Relaxed structures: AgSbS2

Biaxial strain was applied to AgSbS2 in the (010) plane. Positive strain is tensile. The atoms and the rest of the lattice relaxed, so that the only stress is the imposed one.

AgSbS2 (Pnma), -0.5% biaxial strain in the (010) plane, relaxed in HSE06 (VASP):
{"group": "Pnma", "cell": {"a": 6.262, "b": 3.894, "c": 15.602}, "sites": [["Ag", "4c", 0.2278, 0.75, 0.3238], ["S", "4c", 0.1332, 0.75, 0.9199], ["S", "4c", 0.1811, 0.25, 0.6648], ["Sb", "4c", 0.2495, 0.75, 0.5598]]}

AgSbS2 (Pnma), -0.5% biaxial strain in the (010) plane, relaxed in PBEsol (VASP):
{"group": "Pnma", "cell": {"a": 6.135, "b": 3.867, "c": 15.167}, "sites": [["Ag", "4c", 0.233, 0.75, 0.3248], ["S", "4c", 0.1341, 0.75, 0.919], ["S", "4c", 0.173, 0.25, 0.6664], ["Sb", "4c", 0.2361, 0.75, 0.5551]]}

AgSbS2 (Pnma), -0.5% biaxial strain in the (010) plane, relaxed in r2SCAN (VASP):
{"group": "Pnma", "cell": {"a": 6.249, "b": 3.896, "c": 15.549}, "sites": [["Ag", "4c", 0.2302, 0.75, 0.3231], ["S", "4c", 0.1335, 0.75, 0.9183], ["S", "4c", 0.1772, 0.25, 0.6657], ["Sb", "4c", 0.2467, 0.75, 0.5589]]}

AgSbS2 (Pnma), +0.5% biaxial strain in the (010) plane, relaxed in HSE06 (VASP):
{"group": "Pnma", "cell": {"a": 6.325, "b": 3.87, "c": 15.758}, "sites": [["Ag", "4c", 0.2228, 0.75, 0.3245], ["S", "4c", 0.1339, 0.75, 0.9198], ["S", "4c", 0.1835, 0.25, 0.6663], ["Sb", "4c", 0.2461, 0.25, 0.0617]]}

AgSbS2 (Pnma), +0.5% biaxial strain in the (010) plane, relaxed in PBEsol (VASP):
{"group": "Pnma", "cell": {"a": 6.197, "b": 3.835, "c": 15.32}, "sites": [["Ag", "4c", 0.2283, 0.75, 0.325], ["S", "4c", 0.1344, 0.75, 0.9191], ["S", "4c", 0.1743, 0.25, 0.6677], ["Sb", "4c", 0.2399, 0.75, 0.5565]]}

AgSbS2 (Pnma), +0.5% biaxial strain in the (010) plane, relaxed in r2SCAN (VASP):
{"group": "Pnma", "cell": {"a": 6.312, "b": 3.87, "c": 15.705}, "sites": [["Ag", "4c", 0.225, 0.75, 0.3237], ["S", "4c", 0.1339, 0.75, 0.9183], ["S", "4c", 0.1794, 0.25, 0.6671], ["Sb", "4c", 0.2493, 0.25, 0.0608]]}

AgSbS2 (Pnma), +1% biaxial strain in the (010) plane, relaxed in HSE06 (VASP):
{"group": "Pnma", "cell": {"a": 6.356, "b": 3.859, "c": 15.837}, "sites": [["Ag", "4c", 0.2182, 0.75, 0.3252], ["S", "4c", 0.1356, 0.75, 0.9199], ["S", "4c", 0.1866, 0.25, 0.6673], ["Sb", "4c", 0.2428, 0.25, 0.0629]]}

AgSbS2 (Pnma), +1% biaxial strain in the (010) plane, relaxed in PBEsol (VASP):
{"group": "Pnma", "cell": {"a": 6.228, "b": 3.822, "c": 15.396}, "sites": [["Ag", "4c", 0.2238, 0.75, 0.3258], ["S", "4c", 0.1358, 0.75, 0.9195], ["S", "4c", 0.1771, 0.25, 0.6689], ["Sb", "4c", 0.2426, 0.75, 0.5578]]}

AgSbS2 (Pnma), +1% biaxial strain in the (010) plane, relaxed in r2SCAN (VASP):
{"group": "Pnma", "cell": {"a": 6.343, "b": 3.858, "c": 15.784}, "sites": [["Ag", "4c", 0.2219, 0.75, 0.3242], ["S", "4c", 0.1345, 0.75, 0.9183], ["S", "4c", 0.1811, 0.25, 0.6681], ["Sb", "4c", 0.247, 0.25, 0.0619]]}

AgSbS2 (Pnma), +1% biaxial strain in the (010) plane, other dimensions held, relaxed in HSE06 (VASP):
{"group": "Pnma", "cell": {"a": 6.356, "b": 3.881, "c": 15.837}, "sites": [["Ag", "4c", 0.218, 0.75, 0.3256], ["S", "4c", 0.1364, 0.75, 0.9197], ["S", "4c", 0.1872, 0.25, 0.6673], ["Sb", "4c", 0.2418, 0.25, 0.0634]]}

AgSbS2 (Pnma), +1% biaxial strain in the (010) plane, other dimensions held, relaxed in PBEsol (VASP):
{"group": "Pnma", "cell": {"a": 6.228, "b": 3.851, "c": 15.396}, "sites": [["Ag", "4c", 0.2225, 0.75, 0.3266], ["S", "4c", 0.1378, 0.75, 0.9197], ["S", "4c", 0.1791, 0.25, 0.6692], ["Sb", "4c", 0.2445, 0.75, 0.5588]]}

AgSbS2 (Pnma), +1% biaxial strain in the (010) plane, other dimensions held, relaxed in r2SCAN (VASP):
{"group": "Pnma", "cell": {"a": 6.343, "b": 3.882, "c": 15.784}, "sites": [["Ag", "4c", 0.2215, 0.75, 0.3246], ["S", "4c", 0.1358, 0.75, 0.9182], ["S", "4c", 0.1822, 0.25, 0.6681], ["Sb", "4c", 0.2456, 0.25, 0.0624]]}
